Relaxed structures: Ge5Si7

In Ge5Si7, one Ge atom in 10 (site 1 of 3) was replaced by Al, Ga or Bi. All runs used one cell of 24 atoms, in which the atoms and the lattice relaxed.

Ge5Si7 (P2), relaxed in r2SCAN+SOC:
{"group": "P2", "cell": {"a": 5.535, "b": 5.534, "c": 8.731, "beta": 108.47}, "sites": [["Ge", "1b", 0, 0.7568, 0.5], ["Ge", "2e", 0.1719, 0.2482, 0.8368], ["Ge", "2e", 0.1726, 0.4982, 0.3331], ["Si", "1a", 0, 0.9926, 0], ["Si", "1c", 0.5, 0.5084, 0], ["Si", "1d", 0.5, 0.2431, 0.5], ["Si", "2e", 0.3353, 0.752, 0.1656], ["Si", "2e", 0.3398, 0.0013, 0.6682]]}

Ge5Si7 (P2), relaxed in HSE06:
{"group": "P2", "cell": {"a": 5.534, "b": 5.534, "c": 8.747, "beta": 108.43}, "sites": [["Ge", "1b", 0, 0.757, 0.5], ["Ge", "2e", 0.172, 0.2483, 0.8369], ["Ge", "2e", 0.1728, 0.498, 0.333], ["Si", "1a", 0, 0.992, 0], ["Si", "1c", 0.5, 0.5089, 0], ["Si", "1d", 0.5, 0.2427, 0.5], ["Si", "2e", 0.3354, 0.752, 0.1656], ["Si", "2e", 0.3402, 0.0014, 0.6683]]}

Al substituting for Ge (site 1 of 3) in Ge5Si7 (P2), 1 in 10, relaxed in r2SCAN:
24
Lattice="-5.5242 -5.5369 0.0138 -5.5217 5.5344 0.0049 2.7754 0.0073 -8.3493" pbc="T T T"
Si -5.516 2.723 -8.318
Si -4.147 -4.159 -6.951
Ge -6.879 -1.373 -6.989
Ge -1.348 -1.364 -6.966
Si -4.157 1.348 -6.986
Ge -2.782 -2.752 -5.558
Si -5.483 -0.007 -5.582
Si 0.045 0.003 -5.557
Al -2.788 2.789 -5.568
Si -4.136 -1.342 -4.175
Ge -6.89 1.346 -4.166
Ge -1.389 1.339 -4.167
Si -4.144 4.208 -4.13
Ge -5.478 -2.768 -2.795
Si -2.775 -0.015 -2.759
Ge -5.491 2.789 -2.756
Si -8.313 0.012 -2.742
Si -4.131 -4.139 -1.372
Ge -6.905 -1.39 -1.377
Si -4.122 1.369 -1.374
Ge -1.41 -1.384 -1.331
Si -5.509 -5.484 0.009
Si -5.524 0.027 0.001
Si -2.75 2.738 -0.006

Al substituting for Ge (site 1 of 3) in Ge5Si7 (P2), 1 in 10, relaxed in PBEsol:
24
Lattice="-5.5171 -5.5297 0.0137 -5.5168 5.5294 0.0078 2.7746 0.0045 -8.3324" pbc="T T T"
Si -5.51 2.716 -8.296
Ge -6.869 -1.374 -6.974
Ge -1.341 -1.364 -6.952
Si -4.149 1.343 -6.969
Si -4.14 -4.156 -6.935
Si -5.476 -0.009 -5.571
Al -2.791 2.788 -5.554
Ge -2.778 -2.748 -5.546
Si 0.049 0.002 -5.544
Si -4.13 -1.338 -4.166
Ge -6.881 1.343 -4.154
Ge -1.389 1.335 -4.163
Si -4.137 4.207 -4.119
Ge -5.471 -2.766 -2.793
Si -2.773 -0.015 -2.751
Si -8.304 0.014 -2.73
Ge -5.484 2.789 -2.748
Si -4.125 -4.133 -1.369
Ge -6.896 -1.39 -1.373
Si -4.117 1.367 -1.371
Ge -1.408 -1.383 -1.323
Si -5.503 -5.473 0.009
Si -5.518 0.029 0.001
Si -2.747 2.732 -0.005

Ga substituting for Ge (site 1 of 3) in Ge5Si7 (P2), 1 in 10, relaxed in r2SCAN:
24
Lattice="-5.521 -5.5293 0.0134 -5.5211 5.5294 0.0078 2.7765 0.0042 -8.3248" pbc="T T T"
Si -2.73 -5.479 -8.31
Si -5.507 2.719 -8.294
Si -4.143 -4.157 -6.93
Ge -6.884 -1.385 -6.946
Ge -1.345 -1.366 -6.949
Si -4.137 1.365 -6.943
Si -5.479 -0.006 -5.564
Ge -2.78 -2.75 -5.541
Si 0.046 0.001 -5.54
Ga -2.797 2.787 -5.547
Si -4.133 -1.341 -4.159
Ge -6.887 1.344 -4.15
Ge -1.395 1.351 -4.17
Si -4.128 4.185 -4.141
Ge -5.481 -2.763 -2.781
Si -2.773 -0.007 -2.754
Ge -5.484 2.789 -2.753
Si -8.312 0.005 -2.74
Si -4.127 -4.144 -1.368
Ge -6.907 -1.384 -1.364
Si -4.122 1.369 -1.369
Ge -1.403 -1.38 -1.335
Si -5.524 0.036 0.007
Si -2.756 2.734 0.002

Ga substituting for Ge (site 1 of 3) in Ge5Si7 (P2), 1 in 10, relaxed in PBEsol:
24
Lattice="-5.5141 -5.5224 0.012 -5.5146 5.5228 0.0108 2.7743 0.0008 -8.3107" pbc="T T T"
Si -2.726 -5.473 -8.297
Si -5.5 2.708 -8.276
Si -4.137 -4.156 -6.918
Ge -6.875 -1.389 -6.933
Ge -1.339 -1.366 -6.939
Si -4.128 1.361 -6.927
Si -5.471 -0.008 -5.557
Ge -2.777 -2.747 -5.532
Si 0.047 -0.001 -5.531
Ga -2.797 2.782 -5.536
Si -4.127 -1.338 -4.151
Ge -1.394 1.348 -4.167
Ge -6.876 1.339 -4.141
Si -4.119 4.18 -4.132
Ge -5.474 -2.761 -2.78
Si -8.303 0.005 -2.731
Si -2.771 -0.008 -2.748
Ge -5.476 2.787 -2.746
Si -4.121 -4.139 -1.366
Ge -6.898 -1.384 -1.36
Si -4.116 1.366 -1.366
Ge -1.403 -1.379 -1.328
Si -5.518 0.037 0.007
Si -2.753 2.727 0.003

Bi substituting for Ge (site 1 of 3) in Ge5Si7 (P2), 1 in 10, relaxed in r2SCAN:
24
Lattice="-5.5785 -5.5811 0.0008 -5.6026 5.6052 0.0004 2.7962 -0.0057 -8.3311" pbc="T T T"
Si -5.629 2.765 -8.307
Ge -6.843 -1.243 -7.123
Si -4.313 1.276 -7.075
Si -4.196 -4.186 -6.957
Ge -1.391 -1.382 -6.968
Ge -2.828 -2.78 -5.558
Si -5.55 0.008 -5.551
Si 0.038 -0.011 -5.596
Bi -2.816 2.811 -5.528
Si -4.179 -1.351 -4.183
Ge -6.999 1.379 -4.175
Ge -1.255 1.206 -4.023
Si -4.337 4.381 -4.033
Ge -5.503 -2.767 -2.772
Si -2.84 -0.041 -2.729
Si -8.42 0.056 -2.731
Ge -5.601 2.811 -2.738
Si -4.165 -4.165 -1.368
Ge -6.996 -1.387 -1.406
Si -4.182 1.392 -1.384
Ge -1.439 -1.405 -1.316
Si -5.598 -5.5 -0.032
Si -5.59 0.022 -0.037
Si -2.771 2.746 -0.038

Bi substituting for Ge (site 1 of 3) in Ge5Si7 (P2), 1 in 10, relaxed in PBEsol:
24
Lattice="-5.5777 -5.5793 0.0013 -5.5864 5.5879 -0.0026 2.7901 0.0008 -8.3129" pbc="T T T"
Si -5.62 2.752 -8.293
Ge -6.826 -1.235 -7.119
Si -4.308 1.268 -7.06
Ge -1.393 -1.381 -6.953
Si -4.198 -4.183 -6.937
Si 0.039 -0.013 -5.588
Ge -2.829 -2.776 -5.545
Si -5.541 0.004 -5.536
Bi -2.803 2.809 -5.53
Si -4.174 -1.349 -4.173
Ge -6.99 1.366 -4.163
Ge -1.257 1.202 -4.01
Si -4.322 4.365 -4.025
Ge -5.497 -2.765 -2.772
Si -8.406 0.042 -2.724
Si -2.844 -0.045 -2.72
Ge -5.589 2.797 -2.736
Si -4.167 -4.163 -1.366
Ge -6.988 -1.397 -1.399
Si -4.177 1.384 -1.379
Ge -1.441 -1.404 -1.311
Si -5.602 -5.493 -0.038
Si -5.58 0.013 -0.04
Si -2.762 2.73 -0.04

Bi substituting for Ge (site 1 of 3) in Ge5Si7 (P2), 1 in 10, relaxed in r2SCAN+SOC:
24
Lattice="-5.575 -5.5798 0.0006 -5.5996 5.6043 0.0003 2.7944 -0.0059 -8.3332" pbc="T T T"
Si -5.626 2.764 -8.309
Ge -6.837 -1.241 -7.126
Si -4.312 1.275 -7.078
Si -4.193 -4.185 -6.959
Ge -1.391 -1.382 -6.97
Ge -2.826 -2.779 -5.559
Si -5.547 0.008 -5.551
Si 0.038 -0.012 -5.598
Bi -2.816 2.811 -5.53
Si -4.176 -1.35 -4.184
Ge -6.995 1.379 -4.176
Ge -1.254 1.205 -4.024
Si -4.336 4.381 -4.033
Ge -5.5 -2.765 -2.774
Si -2.839 -0.041 -2.729
Si -8.414 0.057 -2.731
Ge -5.597 2.81 -2.739
Si -4.163 -4.165 -1.369
Ge -6.992 -1.387 -1.406
Si -4.179 1.392 -1.385
Ge -1.438 -1.405 -1.317
Si -5.594 -5.499 -0.032
Si -5.587 0.022 -0.037
Si -2.77 2.745 -0.038

Bi substituting for Ge (site 1 of 3) in Ge5Si7 (P2), 1 in 10, relaxed in HSE06:
24
Lattice="-5.5788 -5.5892 0.0035 -5.5777 5.5881 0.0089 2.7984 -0.0037 -8.3628" pbc="T T T"
Si -5.607 2.744 -8.336
Ge -6.806 -1.254 -7.14
Si -4.306 1.249 -7.095
Si -4.189 -4.202 -6.973
Ge -1.38 -1.391 -6.987
Ge -2.821 -2.788 -5.576
Si -5.532 -0.006 -5.557
Si 0.042 -0.012 -5.611
Bi -2.806 2.804 -5.572
Si -4.165 -1.361 -4.189
Ge -6.976 1.357 -4.172
Ge -1.264 1.214 -4.043
Si -4.304 4.354 -4.04
Ge -5.5 -2.774 -2.79
Si -8.399 0.032 -2.731
Si -2.836 -0.046 -2.736
Ge -5.577 2.795 -2.74
Si -4.167 -4.171 -1.376
Ge -6.978 -1.403 -1.398
Si -4.167 1.379 -1.377
Ge -1.434 -1.404 -1.317
Si -5.593 -5.502 -0.029
Si -5.575 0.01 -0.029
Si -2.754 2.732 -0.033
